Relaxed structures: CrSi2

In CrSi2, one Cr atom in 9 was replaced by Cl or Sc. All runs used one cell of 27 atoms, in which the atoms and the lattice relaxed.

Cl substituting for Cr in CrSi2 (P6222), 1 in 9, relaxed in r2SCAN:
27
Lattice="-6.5837 3.876 -0.0115 -6.581 -3.8715 0.0189 4.3847 -0.0269 6.4289" pbc="T T T"
Cl -10.207 0.034 0.013
Cr -2.232 -0.017 0.006
Si -4.453 1.209 0.004
Si -6.458 2.668 -0.005
Si -8.595 -1.513 0.102
Cr -5.52 -1.939 2.131
Si -3.368 -0.703 2.139
Si -5.547 0.653 2.108
Si -5.501 3.217 2.143
Si -7.783 -0.617 2.151
Si -1.134 0.63 2.154
Cr -3.344 1.838 2.2
Cr -7.802 1.929 2.155
Si -9.966 0.678 2.318
Si -5.594 -0.698 4.131
Cr -1.127 1.908 4.248
Cr -5.554 2 4.2
Cr -3.417 -1.938 4.341
Si -1.158 -0.642 4.269
Si -3.401 0.579 4.264
Si -7.705 0.659 4.283
Si 1.027 0.657 4.283
Si -3.326 3.172 4.301
Si -4.183 1.487 6.346
Si -2.107 -2.71 6.436
Si -0.085 -1.233 6.398
Cr -2.253 -0.014 6.419

Cl substituting for Cr in CrSi2 (P6222), 1 in 9, relaxed in PBEsol:
27
Lattice="-6.5783 3.8709 -0.0083 -6.5765 -3.8679 0.0165 4.381 -0.0217 6.4175" pbc="T T T"
Cl -10.24 0.024 0.009
Cr -2.229 -0.014 0.005
Si -4.441 1.216 0.003
Si -8.595 -1.503 0.089
Cr -5.514 -1.935 2.126
Si -3.361 -0.688 2.139
Si -7.777 -0.616 2.146
Si -5.543 0.654 2.108
Si -5.491 3.217 2.133
Si -1.132 0.63 2.15
Cr -3.341 1.842 2.197
Cr -7.795 1.927 2.156
Si -9.954 0.684 2.3
Si -5.585 -0.699 4.137
Cr -1.125 1.909 4.242
Cr -5.548 1.996 4.198
Cr -3.412 -1.933 4.326
Si -1.157 -0.644 4.265
Si -3.397 0.583 4.265
Si -7.694 0.656 4.284
Si 1.028 0.651 4.272
Si -3.323 3.176 4.293
Si -4.193 1.482 6.35
Si -2.106 -2.698 6.427
Si -0.075 -1.238 6.392
Cr -2.251 -0.01 6.409
Si -2.076 2.638 6.411

Cl substituting for Cr in CrSi2 (P6222), 1 in 9, relaxed in r2SCAN+rVV10:
27
Lattice="-6.5726 3.8695 -0.0105 -6.57 -3.8651 0.0186 4.377 -0.0258 6.4184" pbc="T T T"
Cl -10.195 0.033 0.014
Cr -2.227 -0.016 0.007
Si -4.445 1.207 0.004
Si -6.447 2.663 -0.004
Si -8.582 -1.509 0.1
Cr -5.511 -1.935 2.128
Si -3.362 -0.7 2.135
Si -7.77 -0.616 2.148
Si -5.538 0.652 2.106
Si -5.492 3.212 2.14
Si -1.132 0.63 2.151
Cr -3.339 1.837 2.196
Cr -7.788 1.926 2.152
Si -9.949 0.677 2.313
Si -5.584 -0.696 4.128
Cr -1.126 1.905 4.242
Cr -5.544 1.997 4.195
Cr -3.41 -1.934 4.333
Si -1.156 -0.641 4.263
Si -3.394 0.579 4.258
Si -7.692 0.658 4.278
Si 1.026 0.656 4.276
Si -3.321 3.168 4.295
Si -4.179 1.484 6.337
Si -2.104 -2.703 6.426
Si -0.085 -1.232 6.388
Cr -2.25 -0.013 6.408

Cl substituting for Cr in CrSi2 (P6222), 1 in 9, relaxed in HSE06:
27
Lattice="-6.5565 3.8682 -0.0115 -6.5507 -3.8585 0.0185 4.3657 -0.0284 6.3883" pbc="T T T"
Cr -2.21 -0.023 0.01
Cl -10.181 0.061 0.024
Si -4.429 1.21 0.003
Si -8.575 -1.493 0.085
Cr -5.492 -1.93 2.116
Si -3.349 -0.701 2.125
Si -7.754 -0.612 2.134
Si -1.128 0.632 2.145
Si -5.523 0.655 2.097
Cr -7.775 1.925 2.145
Si -5.463 3.2 2.123
Cr -3.326 1.83 2.18
Si -9.92 0.689 2.305
Si -5.566 -0.709 4.109
Si -1.153 -0.645 4.241
Si -3.388 0.582 4.242
Cr -1.115 1.898 4.227
Cr -5.529 2 4.162
Cr -3.41 -1.93 4.314
Si -7.655 0.662 4.263
Si 1.027 0.651 4.251
Si -3.314 3.159 4.265
Si -4.17 1.477 6.328
Si -2.107 -2.7 6.398
Si -0.082 -1.229 6.354
Cr -2.247 -0.013 6.375
Si -2.066 2.639 6.377

Sc substituting for Cr in CrSi2 (P6222), 1 in 9, spin-polarized, relaxed in r2SCAN:
27
Lattice="-6.6872 3.8465 -0.0013 -6.6872 -3.8465 -0.0013 4.4594 0 6.3261" pbc="T T T"
Si -4.458 -1.206 -0.001
Sc -11.145 0.007 -0.002
Cr -2.233 0.001 0.005
Si -4.458 1.214 -0.001
Si -8.865 1.283 0.034
Si -6.725 2.567 0.031
Cr -5.567 -1.923 2.087
Si -7.793 -0.655 2.093
Si -3.35 -0.623 2.11
Si -5.578 0.644 2.104
Si -1.114 0.639 2.109
Cr -3.355 1.918 2.104
Si -9.966 0.655 2.155
Cr -7.791 1.926 2.158
Si -5.623 3.177 2.163
Cr -3.353 -1.921 4.165
Si -5.521 -0.67 4.16
Si -1.107 -0.623 4.215
Si -3.342 0.639 4.215
Si 1.121 0.644 4.22
Si -7.866 0.655 4.167
Cr -5.577 1.923 4.236
Cr -1.101 1.918 4.22
Si -3.351 3.192 4.23
Si -2.279 -2.563 6.289
Si -4.419 -1.279 6.292
Cr -2.224 0.001 6.32

Sc substituting for Cr in CrSi2 (P6222), 1 in 9, spin-polarized, relaxed in PBEsol:
27
Lattice="-6.6831 3.8442 -0.0024 -6.6831 -3.8442 -0.0024 4.4576 0 6.3214" pbc="T T T"
Si -4.455 -1.214 -0.002
Sc -11.138 0.005 -0.004
Cr -2.234 0.002 0.004
Si -4.455 1.22 -0.002
Si -8.865 1.283 0.03
Si -6.719 2.565 0.028
Cr -5.565 -1.92 2.085
Si -7.788 -0.653 2.091
Si -3.344 -0.624 2.108
Si -5.576 0.643 2.103
Si -1.114 0.636 2.105
Si -9.968 0.656 2.147
Cr -3.352 1.916 2.101
Cr -7.786 1.924 2.154
Si -5.613 3.176 2.157
Cr -3.35 -1.92 4.162
Si -5.524 -0.668 4.158
Si -1.109 -0.624 4.21
Si -3.339 0.636 4.213
Si 1.123 0.643 4.215
Si -7.852 0.656 4.166
Cr -5.571 1.924 4.231
Cr -1.101 1.916 4.217
Si -3.348 3.192 4.225
Si -2.271 -2.561 6.286
Si -4.417 -1.28 6.288
Cr -2.219 0.002 6.315

Sc substituting for Cr in CrSi2 (P6222), 1 in 9, spin-polarized, relaxed in r2SCAN+rVV10:
27
Lattice="-6.676 3.8402 -0.0013 -6.676 -3.8402 -0.0013 4.452 0 6.3182" pbc="T T T"
Si -4.451 -1.205 -0.001
Sc -11.127 0.007 -0.002
Cr -2.229 0.001 0.005
Si -4.451 1.214 -0.001
Si -8.851 1.281 0.033
Si -6.713 2.563 0.031
Cr -5.558 -1.92 2.084
Si -7.78 -0.654 2.09
Si -3.344 -0.622 2.107
Si -5.569 0.643 2.102
Si -1.113 0.638 2.107
Cr -3.35 1.915 2.102
Si -9.95 0.654 2.151
Cr -7.778 1.923 2.155
Si -5.612 3.172 2.16
Cr -3.347 -1.918 4.16
Si -5.513 -0.668 4.155
Si -1.106 -0.622 4.209
Si -3.337 0.638 4.21
Si 1.12 0.643 4.215
Si -7.851 0.654 4.162
Cr -5.568 1.92 4.231
Cr -1.1 1.915 4.215
Si -3.345 3.186 4.225
Si -2.274 -2.559 6.282
Si -4.412 -1.278 6.284
Cr -2.22 0.001 6.312
